W3Nb3Pt2 (Pmm2)

This crystal was derived from Ta3Nb3Pt2 (Pmm2) by replacing Ta by W.

The geometry is from r2SCAN (our DFT code, 500 eV cutoff) under symmetry constraints. Values from the hybrid HSE06 (our DFT code), PBEsol (our DFT code) and the machine-learned potential PET-OMat-S follow a separate relaxation.

Computing times, on virtual CPUs of a shared AMD EPYC server
Method | k-points | One run
r2SCAN (our DFT code) | 8×8×8 | 2.4 min on 1 CPU
PBEsol (our DFT code) | 8×8×8 | 86 s on 1 CPU
TM (VASP) | 8×8×8 | not given
r2SCAN+SOC (our DFT code) | 8×8×8 | 2.5 min on 2 CPUs
HSE06 (our DFT code) | 7×7×7 | 52 s on 8 CPUs
PET-OMat-S | n/a | under 1 s on 1 CPU
One run is the wall time to compute the 8-atom cell from scratch, at fixed geometry with those k-points, plus any analysis of its bands, orbitals and charges, which differs between methods.

HSE06 tends to make a metal's bands too wide and its moments too large, so a GGA is often nearer to measurement. The density of states is a broadened average over interpolated bands, and can be 20% or more from the value at the Fermi level itself.

The crystal is orthorhombic (Pmm2). Its primitive cell in POSCAR format:
W3Nb3Pt2
1.0
5.0657 0 0
0 5.0931 0
0 0 5.0939
Nb W Pt
3 3 2
Direct
0 0 0.497
0.2497 0.5 0.7575
0.7503 0.5 0.7575
0 0 0.9987
0.5 0.2486 0.2385
0.5 0.7514 0.2385
0 0.5 0.2601
0.5 0 0.7402

At 0 K, PBEsol finds no imaginary vibration at the zone centre.

Property | r2SCAN | HSE06 | PBEsol | PET-OMat-S
Formation energy (eV/atom) | −0.206 | −0.214 | −0.210 | −0.209
Volume per atom (Å³) | 16.43 | 16.30 | 16.14 | 16.75
Bulk modulus (GPa) | 261 | 268 | 268 | 239
Density of states at E_F (states/eV per atom) | 1.12 | 0.72 | 1.19 | n/a
Shear modulus (GPa) | 103 | 107 | 105 | 92
Debye temperature from elasticity (K) | 340 | 346 | 342 | 322
Highest phonon at Γ (cm⁻¹) | n/a | 324 | 304 | 331

It has no band gap in r2SCAN, and the states at the Fermi level are mainly W d and Nb d. It has none in HSE06 either.